Monoclinic Au2Al2GeO6 from first principles

This crystal was built from Ag2Al2GeO6 (C2/m) by replacing Ag by Au.

The geometry is from PBEsol (Quantum ESPRESSO, 50 Ry cutoff) under symmetry constraints. Single-point runs followed with the hybrid HSE06 (VASP). Values from the machine-learned potential SevenNet-l3i5 follow a separate relaxation.

Computing times, on virtual CPUs of a shared Intel Xeon server
Method | k-points | One run
PBEsol (Quantum ESPRESSO) | 8×8×6 | 3.7 min on 8 CPUs
r2SCAN (VASP) | 8×8×6 | not given
r2SCAN-L (VASP) | 8×8×6 | not given
SOGGA11-X (VASP) | 3×3×3 | not given
HSE06 (VASP) | 5×5×3 | not given
SevenNet-l3i5 | n/a | under 1 s on 1 CPU
One run is the wall time to compute the 11-atom cell from scratch, at fixed geometry with those k-points, plus any analysis of its bands, orbitals and charges, which differs between methods. Semilocal runs correct the energies, forces and stresses of SOGGA11-X (VASP) for a coarse k-mesh, and a single run's time leaves them out.

An atom moved by 1.4 Å as the cell relaxed, so its bonds may not be those that it was built with. The cell's proportions changed by 22% as it relaxed.

The crystal is monoclinic (C2/m). Its primitive cell in POSCAR format:
Au2Al2GeO6
1.0
2.4741 -4.3305 -0.2809
2.4741 4.3305 -0.2809
-2.7001 0 6.4437
O Al Ge Au
6 2 1 2
Direct
0.2206 0.2206 0.3506
0.7794 0.7794 0.6494
0.1037 0.4439 0.661
0.8963 0.5561 0.339
0.5561 0.8963 0.339
0.4439 0.1037 0.661
0.6607 0.3393 0.5
0.3393 0.6607 0.5
0 0 0.5
0.6681 0.3319 0
0.3319 0.6681 0

Al has 6 O at 1.88 to 1.94 Å; Ge has 6 O at 1.85 to 1.95 Å.

At 0 K, SevenNet-l3i5 finds no imaginary vibration in a supercell of 44 atoms.

Method | Band gap (eV) | Formation energy (eV/atom) | Volume per atom (Å³) | Bulk modulus (GPa)
PBEsol | 0.76 | −1.810 | 11.96 | n/a
HSE06 | 1.94 | n/a | n/a | n/a
SevenNet-l3i5 | n/a | −1.783 | 12.46 | 136

In PBEsol the gap is nearly direct; the valence edge is mainly Au d and O p. SOGGA11-X typically makes a semiconductor's gap 1.6 eV too wide. The hybrid SOGGA11-X in the program VASP disagrees on the band gap, giving 3.80 eV.